Relaxed structures: MgLu2S4

Biaxial strain was applied to MgLu2S4 in the (001) plane. Positive strain is tensile. The atoms and the rest of the lattice relaxed, so that the only stress is the imposed one.

MgLu2S4 (Fd-3m), +1.2% biaxial strain in the (001) plane, relaxed in PBEsol (VASP):
{"group": "I4_1/amd", "origin": 2, "cell": {"a": 7.772, "c": 10.684}, "sites": [["Lu", "8c", 0, 0, 0], ["Mg", "4b", 0, 0.25, 0.375], ["S", "16h", 0, 0.016, 0.7524]]}

MgLu2S4 (Fd-3m), +2.4% biaxial strain in the (001) plane, relaxed in PBEsol (VASP):
{"group": "I4_1/amd", "origin": 2, "cell": {"a": 7.864, "c": 10.494}, "sites": [["Lu", "8c", 0, 0, 0], ["Mg", "4b", 0, 0.25, 0.375], ["S", "16h", 0, 0.02, 0.7484]]}

MgLu2S4 (Fd-3m), +3.6% biaxial strain in the (001) plane, relaxed in PBEsol (VASP):
{"group": "I4_1/amd", "origin": 2, "cell": {"a": 7.956, "c": 10.287}, "sites": [["Lu", "8c", 0, 0, 0], ["Mg", "4b", 0, 0.25, 0.375], ["S", "16h", 0, 0.024, 0.7439]]}

MgLu2S4 (Fd-3m), +3.6% biaxial strain in the (001) plane, other dimensions held, relaxed in PBEsol (VASP):
{"group": "I4_1/amd", "origin": 2, "cell": {"a": 7.956, "c": 10.857}, "sites": [["Lu", "8c", 0, 0, 0], ["Mg", "4b", 0, 0.25, 0.375], ["S", "16h", 0, 0.0189, 0.7531]]}
